Magnetic moments of MnAl12Pb16 (Cm)

The starting structure is that of Mg16Al13 (Cm), with the Al on one of its sites replaced by Mn, and Mg replaced by Pb.

VASP relaxed the atoms and the lattice in PBE, with PBE PAW potentials (Al, Mn_pv, Pb_d), a 520 eV cutoff, Gaussian smearing of 0.1 eV and 3×3×3 k-points along the computed cell's own vectors. The spins are collinear and spin–orbit coupling is left out, so no moment has an orbital part. An atom's moment is the part within a sphere round it, so the atoms' moments needn't add up to the cell's. In a test, such moments on V to Ni lay typically 0.2 to 0.4 μB from measured ordered moments.

Computing times, on virtual CPUs of a shared server
Method | k-points | Work | Runs | Total CPU time
PBE (VASP) | 3×3×3 | 1 cell of 29 atoms, relaxed | 4 | 3.5 h
A total includes any relaxation, mostly from another method's geometry, and further runs for band edges, spin states, other properties or references, whose cells and meshes can differ.

The atoms moved far, or the cell changed much in shape, as it relaxed. So its bonds may not be those of the starting structure. The PBE formation energy is against the pure elements, each relaxed by the same method, and has no fitted corrections. In a test on known compounds, such values lay typically 0.05 eV per atom from measured enthalpies, and over 0.18 in one case of ten.

The crystal is monoclinic (Cm). Its 29-atom cell in extended XYZ format, in Å:
29
Lattice="5.8178 -7.3306 0.6231 5.8178 7.3306 0.6231 -4.88 0 8.3698" pbc="T T T"
Al -2.044 -1.4 8.239
Al -2.044 1.4 8.239
Al 8.313 0 2.664
Al 6.722 4.53 1.955
Al 6.722 -4.53 1.955
Al 6.221 0 4.457
Al 4.68 5.891 3.227
Al 4.68 -5.891 3.227
Al 5.64 -1.358 6.845
Al 5.64 1.358 6.845
Al 1.789 4.47 7.473
Al 1.789 -4.47 7.473
Mn 3.727 0 8.343
Pb 6.605 0 9.563
Pb 1.054 -1.694 8.907
Pb 9.247 -2.708 1.258
Pb 9.247 2.708 1.258
Pb 1.054 1.694 8.907
Pb 4.722 -2.505 3.493
Pb 4.722 2.505 3.493
Pb 2.737 0 2.539
Pb 2.026 4.538 3.987
Pb 2.026 -4.538 3.987
Pb 2.76 -1.813 6.152
Pb 2.76 1.813 6.152
Pb -3 0 5.463
Pb -0.84 -2.875 5.895
Pb -0.84 2.875 5.895
Pb 0.339 0 4.718

Spin moments in μB, in the same order of atoms:
PBE: 0.00 0.00 −0.02 0.00 0.00 −0.01 0.00 0.00 −0.02 −0.02 0.00 0.00 3.35 −0.01 −0.01 −0.02 −0.02 −0.01 0.00 0.00 0.00 0.01 0.01 −0.02 −0.02 0.00 0.00 0.00 0.00

Net spin moment of the 29-atom cell: PBE gives 3.18 μB
Formation energy: PBE gives 0.194 eV/atom
Volume: PBE gives 26.15 Å³ per atom

In PBE the state given has parallel spins, and no gap or one of under 0.1 eV. Its spins started with sizes of 4 μB on Mn. The crystal was relaxed from a start with parallel spins. No other order was tried, so the true one is left open. The relaxation kept the symmetry of the atoms and their starting spins. Any distortions of under 0.02 Å were then averaged out.

As the formation energy is positive, the crystal is unstable against its elements in this method.